Relaxed structures: Nb3AlCN3

In Nb3AlCN3, one C atom in 4 was replaced by B or P. All runs used one cell of 32 atoms, in which the atoms and the lattice relaxed.

B substituting for C in Nb3AlCN3 (Pmm2), 1 in 4, relaxed in r2SCAN (VASP):
{"group": "Fmm2", "cell": {"a": 8.748, "b": 12.3, "c": 12.466}, "sites": [["Al", "8c", 0, 0.1248, 0.8744], ["Al", "8c", 0, 0.1304, 0.3731], ["B", "4a", 0, 0, 0.2558], ["C", "4a", 0, 0, 0.7641], ["C", "8c", 0, 0.2463, 0.7586], ["N", "4a", 0, 0, 0.4778], ["N", "4a", 0, 0, 0.988], ["N", "8c", 0, 0.2497, 0.9841], ["N", "16e", 0.2494, 0.1269, 0.8794], ["N", "16e", 0.2494, 0.1215, 0.1258], ["Nb", "8b", 0.25, 0.25, 0.0086], ["Nb", "8b", 0.25, 0.25, 0.2429], ["Nb", "8c", 0, 0.1174, 0.6244], ["Nb", "8c", 0, 0.129, 0.131], ["Nb", "8d", 0.2442, 0, 0.5023], ["Nb", "8d", 0.2492, 0, 0.7473]]}

B substituting for C in Nb3AlCN3 (Pmm2), 1 in 4, relaxed in PBE (VASP):
{"group": "Fmm2", "cell": {"a": 8.772, "b": 12.327, "c": 12.499}, "sites": [["Al", "8c", 0, 0.1249, 0.8736], ["Al", "8c", 0, 0.1289, 0.3731], ["B", "4a", 0, 0, 0.2561], ["C", "4a", 0, 0, 0.7627], ["C", "8c", 0, 0.2472, 0.7587], ["N", "4a", 0, 0, 0.4811], ["N", "4a", 0, 0, 0.9874], ["N", "8c", 0, 0.2497, 0.4841], ["N", "16e", 0.2484, 0.1266, 0.8793], ["N", "16e", 0.2496, 0.123, 0.1262], ["Nb", "8b", 0.25, 0.25, 0.0068], ["Nb", "8b", 0.25, 0.25, 0.2443], ["Nb", "8c", 0, 0.1209, 0.6254], ["Nb", "8c", 0, 0.1286, 0.1293], ["Nb", "8d", 0.2472, 0, 0.5033], ["Nb", "8d", 0.2485, 0, 0.7468]]}

P substituting for C in Nb3AlCN3 (Pmm2), 1 in 4, relaxed in r2SCAN (VASP):
{"group": "Fmm2", "cell": {"a": 8.851, "b": 12.304, "c": 12.648}, "sites": [["Al", "8c", 0, 0.1299, 0.8723], ["Al", "8c", 0, 0.1328, 0.3836], ["C", "4a", 0, 0, 0.7636], ["C", "8c", 0, 0.2478, 0.2606], ["N", "4a", 0, 0, 0.4864], ["N", "4a", 0, 0, 0.9863], ["N", "8c", 0, 0.2478, 0.4825], ["N", "16e", 0.2422, 0.1264, 0.8785], ["N", "16e", 0.2496, 0.1218, 0.1258], ["Nb", "8b", 0.25, 0.25, 0.0059], ["Nb", "8b", 0.25, 0.25, 0.2456], ["Nb", "8c", 0, 0.1286, 0.6294], ["Nb", "8c", 0, 0.1417, 0.1171], ["Nb", "8d", 0.2258, 0, 0.7472], ["Nb", "8d", 0.239, 0, 0.0002], ["P", "4a", 0, 0, 0.2574]]}

P substituting for C in Nb3AlCN3 (Pmm2), 1 in 4, relaxed in PBE (VASP):
{"group": "Fmm2", "cell": {"a": 8.879, "b": 12.332, "c": 12.669}, "sites": [["Al", "8c", 0, 0.128, 0.8723], ["Al", "8c", 0, 0.1353, 0.3835], ["C", "4a", 0, 0, 0.7631], ["C", "8c", 0, 0.2485, 0.2593], ["N", "4a", 0, 0, 0.4866], ["N", "4a", 0, 0, 0.9846], ["N", "8c", 0, 0.2493, 0.4842], ["N", "16e", 0.2433, 0.1265, 0.8785], ["N", "16e", 0.25, 0.1227, 0.126], ["Nb", "8b", 0.25, 0.25, 0.0057], ["Nb", "8b", 0.25, 0.25, 0.245], ["Nb", "8c", 0, 0.1266, 0.6296], ["Nb", "8c", 0, 0.1374, 0.1164], ["Nb", "8d", 0.2274, 0, 0.7461], ["Nb", "8d", 0.2425, 0, 0.0016], ["P", "4a", 0, 0, 0.26]]}
